Relaxed structures: SrCa3Hf4O12

In SrCa3Hf4O12, one O atom in 24 (site 4 of 8) was replaced by P or S. All runs used one cell of 40 atoms, in which the atoms and the lattice relaxed.

P substituting for O (site 4 of 8) in SrCa3Hf4O12 (Pm), 1 in 24, spin-polarized, relaxed in HSE06:
40
Lattice="5.6411 0 -5.7069 -5.6775 0 -5.7488 5.6593 8.3177 0.0209" pbc="T T T"
Sr 5.597 8.293 -11.384
O 4.452 6.545 -9.939
O 1.63 2.55 -9.56
Ca -2.694 0.002 -8.609
Ca 2.91 4.159 -8.507
O 5.211 4.159 -8.527
Hf 0.002 2.054 -8.36
Hf 5.713 6.237 -8.313
O 6.254 8.289 -8.262
O -1.661 1.655 -7.173
O 4.045 1.48 -7.136
O 4.045 6.838 -7.136
O 6.896 5.787 -6.67
O 1.084 2.239 -6.595
O 1.084 6.078 -6.595
P 3.605 4.159 -5.762
Sr -0.044 0.025 -5.678
O -2.283 4.159 -5.584
Hf 2.809 1.823 -5.515
Hf -2.749 2.111 -5.529
Hf 8.57 6.207 -5.488
Hf 2.809 6.495 -5.515
O -3.298 0.14 -5.257
Ca 0.266 4.159 -5.258
O 8.02 8.178 -5.215
Ca 6.18 4.159 -5.141
O -1.189 1.773 -4.232
O 4.394 1.498 -4.148
O 4.394 6.82 -4.148
O 1.689 2.509 -3.852
O 1.689 5.809 -3.852
O 7.307 5.768 -3.811
Ca 2.984 8.316 -2.861
O 5.207 4.159 -2.7
O 0.613 0.029 -2.555
Hf 0.072 2.08 -2.606
Hf 5.679 6.264 -2.612
Ca 2.819 4.159 -2.495
O 4.016 6.663 -1.424
O 1.255 2.531 -0.963

P substituting for O (site 4 of 8) in SrCa3Hf4O12 (Pm), 1 in 24, spin-polarized, relaxed in PBEsol:
40
Lattice="5.6125 0 -5.6802 -5.6562 0 -5.7292 5.6344 8.2688 0.0245" pbc="T T T"
Sr 5.564 8.246 -11.343
O 4.432 6.518 -9.897
O 1.623 2.54 -9.516
Ca 2.952 8.262 -8.565
Ca 2.886 4.134 -8.46
O 5.17 4.134 -8.486
Hf -0.003 2.041 -8.328
Hf 5.686 6.199 -8.273
O 6.234 8.24 -8.223
O -1.665 1.62 -7.154
O 4.023 1.463 -7.109
O 4.023 6.805 -7.109
O 1.058 2.236 -6.554
O 6.857 5.738 -6.63
O 1.058 6.033 -6.554
P 3.588 4.134 -5.751
Sr -0.049 0.023 -5.663
O -2.243 4.134 -5.57
Hf 2.79 1.82 -5.492
Hf -2.736 2.101 -5.513
Hf 8.532 6.168 -5.464
Hf 2.79 6.449 -5.492
O -3.3 0.139 -5.227
Ca 0.259 4.134 -5.23
O 7.969 8.13 -5.178
Ca 6.136 4.134 -5.102
O -1.181 1.751 -4.216
O 4.373 1.487 -4.131
O 4.373 6.782 -4.131
O 1.685 2.516 -3.831
O 7.28 5.729 -3.786
O 1.685 5.753 -3.831
Ca -2.661 0.007 -2.884
O 5.173 4.134 -2.696
Hf 0.073 2.07 -2.593
Hf 5.653 6.228 -2.599
O 0.622 0.028 -2.543
Ca 2.807 4.134 -2.487
O 3.991 6.649 -1.425
O 1.245 2.531 -0.95

P substituting for O (site 4 of 8) in SrCa3Hf4O12 (Pm), 1 in 24, spin-polarized, relaxed in r2SCAN:
40
Lattice="5.6391 0 -5.7043 -5.6757 0 -5.7464 5.6574 8.3065 0.021" pbc="T T T"
Sr 5.598 8.286 -11.382
O 4.458 6.533 -9.942
O 1.637 2.541 -9.55
Ca -2.697 0.001 -8.613
Ca 2.903 4.153 -8.482
O 5.206 4.153 -8.523
Hf 0.002 2.051 -8.358
Hf 5.711 6.227 -8.31
O 6.252 8.278 -8.262
O -1.666 1.65 -7.177
O 4.038 1.482 -7.141
O 4.038 6.825 -7.141
O 6.886 5.78 -6.659
O 1.077 2.243 -6.587
O 1.077 6.064 -6.587
Sr -0.041 0.02 -5.678
P 3.607 4.153 -5.748
O -2.276 4.153 -5.594
Hf 2.807 1.828 -5.514
Hf -2.746 2.107 -5.529
Hf 8.569 6.199 -5.487
Hf 2.807 6.478 -5.514
O -3.292 0.138 -5.255
Ca 0.25 4.153 -5.253
O 8.023 8.169 -5.213
Ca 6.178 4.153 -5.127
O -1.181 1.774 -4.237
O 4.395 1.499 -4.148
O 4.395 6.808 -4.148
O 1.692 2.507 -3.844
O 1.692 5.8 -3.844
O 7.313 5.765 -3.803
Ca 2.979 8.306 -2.866
O 5.209 4.153 -2.702
O 0.613 0.029 -2.558
Hf 0.072 2.08 -2.606
Hf 5.678 6.256 -2.612
Ca 2.822 4.153 -2.484
O 4.009 6.657 -1.43
O 1.247 2.526 -0.955

S substituting for O (site 4 of 8) in SrCa3Hf4O12 (Pm), 1 in 24, relaxed in HSE06:
40
Lattice="5.6573 0 -5.7256 -5.6568 0 -5.7309 5.6571 8.2667 0.0026" pbc="T T T"
Sr 5.631 8.244 -11.406
O 4.484 6.528 -9.962
O 1.68 2.543 -9.558
Ca -2.673 0.025 -8.606
O 5.261 4.133 -8.59
Hf 0.047 2.055 -8.358
Ca 2.948 4.133 -8.428
Hf 5.728 6.206 -8.328
O 6.276 8.264 -8.257
O 4.047 1.48 -7.16
O -1.633 1.663 -7.175
O 4.047 6.786 -7.16
O 6.874 5.775 -6.658
O 1.128 2.314 -6.596
O 1.128 5.952 -6.596
Sr -0.026 0.023 -5.68
S 3.591 4.133 -5.744
O -2.241 4.133 -5.607
Hf 2.829 1.833 -5.518
Hf -2.737 2.11 -5.525
Hf 8.577 6.157 -5.519
Hf 2.829 6.434 -5.518
O -3.271 0.116 -5.263
O 8.043 8.15 -5.257
Ca 0.232 4.133 -5.241
Ca 6.131 4.133 -5.163
O 4.434 1.543 -4.19
O -1.173 1.739 -4.236
O 4.434 6.723 -4.19
O 1.703 2.42 -3.823
O 7.337 5.724 -3.827
O 1.703 5.847 -3.823
Ca 2.984 8.242 -2.875
O 5.214 4.133 -2.758
Hf 0.071 2.061 -2.602
Ca 2.863 4.133 -2.611
Hf 5.704 6.212 -2.627
O 0.619 0.003 -2.531
O 4.024 6.604 -1.444
O 1.217 2.492 -0.932

S substituting for O (site 4 of 8) in SrCa3Hf4O12 (Pm), 1 in 24, relaxed in PBEsol:
40
Lattice="5.6301 0 -5.7028 -5.6335 0 -5.7119 5.6318 8.2176 0.0046" pbc="T T T"
Sr 5.599 8.2 -11.376
O 4.468 6.506 -9.931
O 1.684 2.535 -9.515
Ca -2.661 0.015 -8.588
O 5.208 4.109 -8.556
Hf 0.046 2.04 -8.333
Ca 2.91 4.109 -8.348
Hf 5.699 6.164 -8.294
O 6.259 8.214 -8.222
O -1.63 1.628 -7.158
O 4.018 1.473 -7.14
O 4.018 6.745 -7.14
O 1.113 2.322 -6.567
O 6.833 5.734 -6.621
O 1.113 5.895 -6.567
Sr -0.031 0.017 -5.673
S 3.591 4.109 -5.699
O -2.206 4.109 -5.619
Hf 2.808 1.827 -5.498
Hf -2.72 2.099 -5.51
Hf 8.544 6.118 -5.501
Hf 2.808 6.391 -5.498
O -3.273 0.116 -5.236
Ca 0.23 4.109 -5.21
O 7.991 8.102 -5.227
Ca 6.11 4.109 -5.129
O 4.413 1.528 -4.176
O -1.162 1.712 -4.228
O 4.413 6.689 -4.176
O 1.695 2.427 -3.805
O 7.317 5.683 -3.803
O 1.695 5.79 -3.805
Ca 2.972 8.203 -2.876
O 5.185 4.109 -2.759
Hf 0.069 2.054 -2.592
Ca 2.856 4.109 -2.601
Hf 5.679 6.177 -2.621
O 0.629 0.004 -2.519
O 4.004 6.589 -1.446
O 1.203 2.483 -0.919

S substituting for O (site 4 of 8) in SrCa3Hf4O12 (Pm), 1 in 24, relaxed in r2SCAN:
40
Lattice="5.6548 0 -5.723 -5.6549 0 -5.729 5.6548 8.2574 0.003" pbc="T T T"
Sr 5.63 8.238 -11.404
O 4.487 6.517 -9.964
O 1.686 2.537 -9.55
Ca -2.677 0.023 -8.608
O 5.253 4.129 -8.584
Hf 0.047 2.052 -8.357
Ca 2.938 4.129 -8.401
Hf 5.724 6.196 -8.325
O 6.274 8.255 -8.257
O 4.039 1.482 -7.164
O -1.637 1.657 -7.178
O 4.039 6.776 -7.164
O 1.125 2.319 -6.591
O 6.865 5.769 -6.65
O 1.125 5.938 -6.591
Sr -0.025 0.02 -5.681
S 3.595 4.129 -5.724
O -2.236 4.129 -5.622
Hf 2.827 1.836 -5.517
Hf -2.734 2.107 -5.525
Hf 8.576 6.15 -5.519
Hf 2.827 6.421 -5.517
O -3.266 0.115 -5.262
O 8.044 8.142 -5.256
Ca 0.224 4.129 -5.236
Ca 6.133 4.129 -5.151
O 4.434 1.543 -4.19
O -1.168 1.741 -4.241
O 4.434 6.714 -4.19
O 1.704 2.417 -3.817
O 7.341 5.72 -3.821
O 1.704 5.84 -3.817
Ca 2.978 8.234 -2.88
O 5.214 4.129 -2.756
Hf 0.07 2.061 -2.602
Ca 2.862 4.129 -2.592
Hf 5.702 6.205 -2.628
O 0.619 0.003 -2.534
O 4.018 6.6 -1.449
O 1.21 2.489 -0.927
